Relaxed structures: Nb2TiWO8

Hydrostatic pressure was applied to Nb2TiWO8. The atoms and the lattice relaxed at each pressure.

Nb2TiWO8 (Cm), unstable to distortion according to a learned potential, relaxed in r2SCAN:
{"group": "Cm", "cell": {"a": 12.738, "b": 3.889, "c": 6.695, "beta": 110.26}, "sites": [["Nb", "2a", 0.1971, 0, 0.7642], ["Nb", "2a", 0.4063, 0.5, 0.834], ["O", "2a", 0.0634, 0, 0.8377], ["O", "2a", 0.1315, 0.5, 0.1676], ["O", "2a", 0.1436, 0, 0.4839], ["O", "2a", 0.233, 0.5, 0.8555], ["O", "2a", 0.2712, 0, 0.1709], ["O", "2a", 0.3556, 0.5, 0.5023], ["O", "2a", 0.3751, 0, 0.8395], ["O", "2a", 0.4362, 0.5, 0.1633], ["Ti", "2a", 0.0896, 0, 0.1594], ["W", "2a", 0.2974, 0.5, 0.2218]]}

Nb2TiWO8 (Cm), at 3 GPa, relaxed in r2SCAN (doubtful: the cells may differ in a second way, such as a distortion that only some of them made, so their differences needn't come from the stated change):
{"group": "Cm", "cell": {"a": 12.407, "b": 3.978, "c": 6.337, "beta": 107.41}, "sites": [["Nb", "2a", 0.1077, 0, 0.1914], ["Nb", "2a", 0.2933, 0.5, 0.203], ["O", "2a", 0.0522, 0, 0.8244], ["O", "2a", 0.115, 0.5, 0.1671], ["O", "2a", 0.1521, 0, 0.5049], ["O", "2a", 0.2243, 0.5, 0.8266], ["O", "2a", 0.2876, 0, 0.1873], ["O", "2a", 0.345, 0.5, 0.5028], ["O", "2a", 0.3708, 0, 0.8216], ["O", "2a", 0.4397, 0.5, 0.1442], ["Ti", "2a", 0.4033, 0.5, 0.8074], ["W", "2a", 0.2089, 0, 0.8191]]}

Nb2TiWO8 (Cm), at 3 GPa, relaxed in PBEsol:
{"group": "Cm", "cell": {"a": 12.272, "b": 3.979, "c": 6.327, "beta": 107.97}, "sites": [["Nb", "2a", 0.1082, 0, 0.1918], ["Nb", "2a", 0.2914, 0.5, 0.1974], ["O", "2a", 0.0528, 0, 0.8275], ["O", "2a", 0.1129, 0.5, 0.1694], ["O", "2a", 0.1541, 0, 0.5059], ["O", "2a", 0.2204, 0.5, 0.8225], ["O", "2a", 0.2886, 0, 0.1874], ["O", "2a", 0.3443, 0.5, 0.5016], ["O", "2a", 0.3753, 0, 0.8246], ["O", "2a", 0.4405, 0.5, 0.1475], ["Ti", "2a", 0.4004, 0.5, 0.8053], ["W", "2a", 0.211, 0, 0.8192]]}

Nb2TiWO8 (Cm), at 6 GPa, relaxed in r2SCAN (doubtful: the cells may differ in a second way, such as a distortion that only some of them made, so their differences needn't come from the stated change):
{"group": "Cm", "cell": {"a": 12.325, "b": 3.965, "c": 6.298, "beta": 107.37}, "sites": [["Nb", "2a", 0.1081, 0, 0.1909], ["Nb", "2a", 0.2925, 0.5, 0.2014], ["O", "2a", 0.052, 0, 0.8231], ["O", "2a", 0.1136, 0.5, 0.1666], ["O", "2a", 0.1527, 0, 0.5052], ["O", "2a", 0.2234, 0.5, 0.8252], ["O", "2a", 0.2894, 0, 0.1903], ["O", "2a", 0.3432, 0.5, 0.503], ["O", "2a", 0.3726, 0, 0.8224], ["O", "2a", 0.4398, 0.5, 0.1445], ["Ti", "2a", 0.4029, 0.5, 0.8067], ["W", "2a", 0.2098, 0, 0.8206]]}

Nb2TiWO8 (Cm), at 6 GPa, relaxed in PBEsol:
{"group": "Cm", "cell": {"a": 12.191, "b": 3.966, "c": 6.291, "beta": 107.98}, "sites": [["Nb", "2a", 0.1084, 0, 0.1909], ["Nb", "2a", 0.2908, 0.5, 0.1968], ["O", "2a", 0.0527, 0, 0.826], ["O", "2a", 0.1117, 0.5, 0.1683], ["O", "2a", 0.1545, 0, 0.5059], ["O", "2a", 0.2197, 0.5, 0.8211], ["O", "2a", 0.2901, 0, 0.1895], ["O", "2a", 0.3429, 0.5, 0.5021], ["O", "2a", 0.3768, 0, 0.8253], ["O", "2a", 0.4407, 0.5, 0.1485], ["Ti", "2a", 0.4, 0.5, 0.8056], ["W", "2a", 0.2116, 0, 0.82]]}

Nb2TiWO8 (Cm), at 9 GPa, relaxed in r2SCAN (doubtful: the cells may differ in a second way, such as a distortion that only some of them made, so their differences needn't come from the stated change):
{"group": "Cm", "cell": {"a": 12.246, "b": 3.954, "c": 6.263, "beta": 107.37}, "sites": [["Nb", "2a", 0.1083, 0, 0.1902], ["Nb", "2a", 0.2919, 0.5, 0.2003], ["O", "2a", 0.0518, 0, 0.8214], ["O", "2a", 0.1124, 0.5, 0.1657], ["O", "2a", 0.1533, 0, 0.5054], ["O", "2a", 0.2226, 0.5, 0.8241], ["O", "2a", 0.2909, 0, 0.1925], ["O", "2a", 0.3416, 0.5, 0.5035], ["O", "2a", 0.3741, 0, 0.8234], ["O", "2a", 0.44, 0.5, 0.1454], ["Ti", "2a", 0.4025, 0.5, 0.8065], ["W", "2a", 0.2105, 0, 0.8216]]}

Nb2TiWO8 (Cm), at 9 GPa, relaxed in PBEsol:
{"group": "Cm", "cell": {"a": 12.12, "b": 3.953, "c": 6.258, "beta": 108.01}, "sites": [["Nb", "2a", 0.1086, 0, 0.1904], ["Nb", "2a", 0.2903, 0.5, 0.1958], ["O", "2a", 0.0525, 0, 0.8244], ["O", "2a", 0.1107, 0.5, 0.1669], ["O", "2a", 0.1551, 0, 0.5059], ["O", "2a", 0.2192, 0.5, 0.8201], ["O", "2a", 0.2913, 0, 0.1913], ["O", "2a", 0.3417, 0.5, 0.5026], ["O", "2a", 0.3782, 0, 0.8262], ["O", "2a", 0.4409, 0.5, 0.1497], ["Ti", "2a", 0.3995, 0.5, 0.8059], ["W", "2a", 0.2121, 0, 0.8209]]}
